EuSc2Se4 (Pnma)

The starting structure is Materials Project mp-607044.

VASP relaxed the atoms and the lattice in PBE+U, with PBE PAW potentials (Sc_sv, Se, Eu), a 520 eV cutoff, Gaussian smearing of 0.05 eV, U = 6 eV on Eu f and 2×6×2 k-points along the computed cell's own vectors. The spins are collinear and spin–orbit coupling is left out, so no moment has an orbital part. An atom's moment is the part within a sphere round it, so the atoms' moments needn't add up to the cell's. In a test, a search of spin orders like the one below ended with antiparallel spins for three in four known antiferromagnets, and with parallel ones for seven in eight ferromagnets.

Computing times, on virtual CPUs of a shared server
Method | k-points | Work | Runs | Total CPU time
PBE+U (VASP) | 2×6×2 | 1 cell of 28 atoms, relaxed | 4 | 22 h
A total includes any relaxation, mostly from another method's geometry, and further runs for band edges, spin states, other properties or references, whose cells and meshes can differ.

The PBE+U formation energy is against the pure elements, each relaxed by the same method. It includes the fitted corrections of Wang et al. (2021) that the Materials Project uses: −0.472 eV for each Se. In a test on known compounds, such values lay typically 0.05 eV per atom from measured enthalpies, and over 0.18 in one case of ten. It doesn't show whether the crystal is stable against other compounds.

Net spin moment of the 28-atom cell: PBE+U gives 28.00 μB
Formation energy: PBE+U gives −2.086 eV/atom
Volume: PBE+U gives 24.90 Å³ per atom

In PBE+U the state given has parallel spins, and a gap at the computed k-points. Its spins started with sizes of 7 μB on Eu. The crystal was first relaxed from a start with parallel spins, and two other patterns of signs were then tried at that geometry. The first state is the one given. The nearest other had antiparallel spins that cancel, and lay within 1 meV per atom of Eu of it, above or below. So small a difference leaves the true order open. The relaxation kept the symmetry of the atoms and their starting spins. Any distortions of under 0.02 Å were then averaged out.

The crystal is orthorhombic, Pnma (No. 62), with a = 12.247 Å, b = 3.965 Å, c = 14.355 Å. These and the sites are of the conventional cell, and the computed one has 28 atoms.

Element | Site | Position | Spin moment in PBE+U (μB)
Sc | 4c | 0.0821, 1/4, 0.4034 | 0.00
Sc | 4c | 0.0568, 1/4, 0.8896 | 0.00
Se | 4c | 0.3754, 1/4, 0.0295 | −0.01
Se | 4c | 0.2973, 1/4, 0.3392 | −0.02
Se | 4c | 0.0299, 3/4, 0.2849 | −0.01
Se | 4c | 0.0903, 1/4, 0.0746 | −0.01
Eu | 4c | 0.2378, 1/4, 0.6695 | 6.73